Relaxed structures: Nb3Te

In Nb3Te, one Nb atom in 24 was replaced by Mg, Sc or In. All runs used one cell of 32 atoms, in which the atoms and the lattice relaxed.

Nb3Te (Pm-3n), relaxed in HISS:
{"group": "Pm-3n", "cell": {"a": 5.225}, "sites": [["Nb", "6d", 0, 0.25, 0.5], ["Te", "2a", 0, 0, 0]]}

Mg substituting for Nb in Nb3Te (Pm-3n), 1 in 24, relaxed in r2SCAN:
{"group": "I-4m2", "cell": {"a": 10.558, "c": 10.537}, "sites": [["Mg", "2d", 0, 0.5, 0.75], ["Nb", "2a", 0, 0, 0], ["Nb", "2b", 0, 0, 0.5], ["Nb", "2c", 0, 0.5, 0.25], ["Nb", "4e", 0, 0, 0.2503], ["Nb", "4f", 0, 0.5, 0.0046], ["Nb", "16j", 0.1242, 0.2504, 0.1245], ["Nb", "16j", 0.1258, 0.249, 0.6243], ["Te", "8i", 0, 0.2498, 0.3739], ["Te", "8i", 0, 0.2515, 0.8732]]}

Mg substituting for Nb in Nb3Te (Pm-3n), 1 in 24, relaxed in PBEsol:
{"group": "I-4m2", "cell": {"a": 10.467, "c": 10.456}, "sites": [["Mg", "2d", 0, 0.5, 0.75], ["Nb", "2a", 0, 0, 0], ["Nb", "2b", 0, 0, 0.5], ["Nb", "2c", 0, 0.5, 0.25], ["Nb", "4e", 0, 0, 0.2503], ["Nb", "4f", 0, 0.5, 0.0047], ["Nb", "16j", 0.1243, 0.2503, 0.1246], ["Nb", "16j", 0.1257, 0.2492, 0.6242], ["Te", "8i", 0, 0.2498, 0.3739], ["Te", "8i", 0, 0.2511, 0.8737]]}

Mg substituting for Nb in Nb3Te (Pm-3n), 1 in 24, relaxed in r2SCAN+SOC:
{"group": "I-4m2", "cell": {"a": 10.558, "c": 10.539}, "sites": [["Mg", "2d", 0, 0.5, 0.75], ["Nb", "2a", 0, 0, 0], ["Nb", "2b", 0, 0, 0.5], ["Nb", "2c", 0, 0.5, 0.25], ["Nb", "4e", 0, 0, 0.2503], ["Nb", "4f", 0, 0.5, 0.0046], ["Nb", "16j", 0.1242, 0.2504, 0.1245], ["Nb", "16j", 0.1258, 0.249, 0.6243], ["Te", "8i", 0, 0.2498, 0.3739], ["Te", "8i", 0, 0.2514, 0.8732]]}

Mg substituting for Nb in Nb3Te (Pm-3n), 1 in 24, relaxed in HSE06:
{"group": "I-4m2", "cell": {"a": 10.496, "c": 10.47}, "sites": [["Mg", "2d", 0, 0.5, 0.75], ["Nb", "2a", 0, 0, 0], ["Nb", "2b", 0, 0, 0.5], ["Nb", "2c", 0, 0.5, 0.25], ["Nb", "4e", 0, 0, 0.2504], ["Nb", "4f", 0, 0.5, 0.0041], ["Nb", "16j", 0.1241, 0.2505, 0.1244], ["Nb", "16j", 0.1259, 0.2491, 0.6246], ["Te", "8i", 0, 0.2499, 0.3739], ["Te", "8i", 0, 0.2513, 0.8731]]}

Sc substituting for Nb in Nb3Te (Pm-3n), 1 in 24, relaxed in r2SCAN:
{"group": "I-4m2", "cell": {"a": 10.556, "c": 10.548}, "sites": [["Nb", "2a", 0, 0, 0], ["Nb", "2b", 0, 0, 0.5], ["Nb", "2c", 0, 0.5, 0.25], ["Nb", "4e", 0, 0, 0.2499], ["Nb", "4f", 0, 0.5, 0.0039], ["Nb", "16j", 0.1245, 0.25, 0.1246], ["Nb", "16j", 0.1258, 0.2489, 0.6238], ["Sc", "2d", 0, 0.5, 0.75], ["Te", "8i", 0, 0.2499, 0.3744], ["Te", "8i", 0, 0.2519, 0.8732]]}

Sc substituting for Nb in Nb3Te (Pm-3n), 1 in 24, relaxed in PBEsol:
{"group": "I-4m2", "cell": {"a": 10.464, "c": 10.461}, "sites": [["Nb", "2a", 0, 0, 0], ["Nb", "2b", 0, 0, 0.5], ["Nb", "2c", 0, 0.5, 0.25], ["Nb", "4e", 0, 0, 0.25], ["Nb", "4f", 0, 0.5, 0.0034], ["Nb", "16j", 0.1245, 0.25, 0.1246], ["Nb", "16j", 0.1258, 0.249, 0.6239], ["Sc", "2d", 0, 0.5, 0.75], ["Te", "8i", 0, 0.25, 0.3745], ["Te", "8i", 0, 0.2518, 0.8733]]}

Sc substituting for Nb in Nb3Te (Pm-3n), 1 in 24, relaxed in r2SCAN+SOC:
{"group": "I-4m2", "cell": {"a": 10.556, "c": 10.55}, "sites": [["Nb", "2a", 0, 0, 0], ["Nb", "2b", 0, 0, 0.5], ["Nb", "2c", 0, 0.5, 0.25], ["Nb", "4e", 0, 0, 0.25], ["Nb", "4f", 0, 0.5, 0.0039], ["Nb", "16j", 0.1245, 0.2501, 0.1246], ["Nb", "16j", 0.1258, 0.249, 0.6238], ["Sc", "2d", 0, 0.5, 0.75], ["Te", "8i", 0, 0.2498, 0.3744], ["Te", "8i", 0, 0.2519, 0.8732]]}

Sc substituting for Nb in Nb3Te (Pm-3n), 1 in 24, relaxed in HSE06:
{"group": "I-4m2", "cell": {"a": 10.493, "c": 10.487}, "sites": [["Nb", "2a", 0, 0, 0], ["Nb", "2b", 0, 0, 0.5], ["Nb", "2c", 0, 0.5, 0.25], ["Nb", "4e", 0, 0, 0.2501], ["Nb", "4f", 0, 0.5, 0.004], ["Nb", "16j", 0.1245, 0.2501, 0.1247], ["Nb", "16j", 0.1259, 0.2491, 0.624], ["Sc", "2d", 0, 0.5, 0.75], ["Te", "8i", 0, 0.2498, 0.3744], ["Te", "8i", 0, 0.2516, 0.8733]]}

In substituting for Nb in Nb3Te (Pm-3n), 1 in 24, relaxed in r2SCAN:
{"group": "I-4m2", "cell": {"a": 10.599, "c": 10.57}, "sites": [["In", "2d", 0, 0.5, 0.75], ["Nb", "2a", 0, 0, 0], ["Nb", "2b", 0, 0, 0.5], ["Nb", "2c", 0, 0.5, 0.25], ["Nb", "4e", 0, 0, 0.2521], ["Nb", "4f", 0, 0.5, 0.0067], ["Nb", "16j", 0.1245, 0.2517, 0.1258], ["Nb", "16j", 0.1262, 0.2485, 0.6254], ["Te", "8i", 0, 0.2421, 0.8775], ["Te", "8i", 0, 0.2499, 0.3748]]}

In substituting for Nb in Nb3Te (Pm-3n), 1 in 24, relaxed in PBEsol:
{"group": "I-4m2", "cell": {"a": 10.502, "c": 10.497}, "sites": [["In", "2d", 0, 0.5, 0.75], ["Nb", "2a", 0, 0, 0], ["Nb", "2b", 0, 0, 0.5], ["Nb", "2c", 0, 0.5, 0.25], ["Nb", "4e", 0, 0, 0.2521], ["Nb", "4f", 0, 0.5, 0.0069], ["Nb", "16j", 0.1245, 0.2514, 0.126], ["Nb", "16j", 0.1261, 0.2485, 0.6248], ["Te", "8i", 0, 0.2425, 0.8778], ["Te", "8i", 0, 0.25, 0.3748]]}

In substituting for Nb in Nb3Te (Pm-3n), 1 in 24, relaxed in r2SCAN+SOC:
{"group": "I-4m2", "cell": {"a": 10.6, "c": 10.571}, "sites": [["In", "2d", 0, 0.5, 0.75], ["Nb", "2a", 0, 0, 0], ["Nb", "2b", 0, 0, 0.5], ["Nb", "2c", 0, 0.5, 0.25], ["Nb", "4e", 0, 0, 0.2521], ["Nb", "4f", 0, 0.5, 0.0067], ["Nb", "16j", 0.1245, 0.2518, 0.1258], ["Nb", "16j", 0.1262, 0.2485, 0.6254], ["Te", "8i", 0, 0.242, 0.8775], ["Te", "8i", 0, 0.2499, 0.3748]]}

In substituting for Nb in Nb3Te (Pm-3n), 1 in 24, relaxed in HSE06:
{"group": "I-4m2", "cell": {"a": 10.538, "c": 10.497}, "sites": [["In", "2d", 0, 0.5, 0.75], ["Nb", "2a", 0, 0, 0], ["Nb", "2b", 0, 0, 0.5], ["Nb", "2c", 0, 0.5, 0.25], ["Nb", "4e", 0, 0, 0.2521], ["Nb", "4f", 0, 0.5, 0.0064], ["Nb", "16j", 0.1244, 0.2519, 0.1255], ["Nb", "16j", 0.1264, 0.2487, 0.6259], ["Te", "8i", 0, 0.2422, 0.8772], ["Te", "8i", 0, 0.2499, 0.3749]]}

In substituting for Nb in Nb3Te (Pm-3n), 1 in 24, relaxed in HISS:
{"group": "I-4m2", "cell": {"a": 10.523, "c": 10.462}, "sites": [["In", "2d", 0, 0.5, 0.75], ["Nb", "2a", 0, 0, 0], ["Nb", "2b", 0, 0, 0.5], ["Nb", "2c", 0, 0.5, 0.25], ["Nb", "4e", 0, 0, 0.2521], ["Nb", "4f", 0, 0.5, 0.0058], ["Nb", "16j", 0.1245, 0.252, 0.1253], ["Nb", "16j", 0.1264, 0.2487, 0.6265], ["Te", "8i", 0, 0.2419, 0.8771], ["Te", "8i", 0, 0.25, 0.375]]}
